Computed properties of Cd2Si2As3I3 (Cm)

This crystal was derived from Cd2Si2As3Br3 (Cm; itself made from Bi2Te3 by substitution) by replacing Br by I.

How was it computed?
rev-vdW-DF2: plane-wave DFT (VASP), gave the structure

Computing times, on virtual CPUs of a shared server
Method | k-points | One run
rev-vdW-DF2 (VASP) | 8×5×8 | 3.2 min on 4 CPUs
r2SCAN+rVV10 (VASP) | 8×5×8 | 6.6 min on 12 CPUs
One run is the wall time to compute the 10-atom cell from scratch, at fixed geometry with those k-points, plus any analysis of its bands, orbitals and charges, which differs between methods.

A machine-learned potential finds that this structure, once disturbed, distorts and gains at least 57 meV per atom. The density of states is a broadened average over interpolated bands, and can be 20% or more from the value at the Fermi level itself. The orbitals' densities at the program's own Fermi level add up to more than the rev-vdW-DF2 density of states. Two such values in three are over 10% too low, and some by half. The formation energy's elemental references include the I2 molecule.

Where are the atoms?
data_Cd2Si2As3I3
_symmetry_space_group_name_H-M 'Cm'
_symmetry_Int_Tables_number 8
_cell_length_a 20.944
_cell_length_b 3.833
_cell_length_c 6.799
_cell_angle_alpha 90
_cell_angle_beta 100.32
_cell_angle_gamma 90
loop_
_atom_site_label
_atom_site_fract_x
_atom_site_fract_y
_atom_site_fract_z
Si1 0.4233 0 0.8252
Si2 0.921 0 0.2574
As1 0.9922 0 0.0064
As2 0.3537 0 0.0898
As3 0.4782 0 0.5241
I1 0.8302 0 0.6169
I2 0.6765 0 0.9062
I3 0.1669 0 0.411
Cd1 0.0753 0 0.693
Cd2 0.5826 0 0.17

What does the calculation predict?
Method | Formation energy (eV/atom) | Volume per atom (Å³) | Density of states at E_F (states/eV per atom)
rev-vdW-DF2 | −0.172 | 26.85 | 0.21

It has no band gap in rev-vdW-DF2.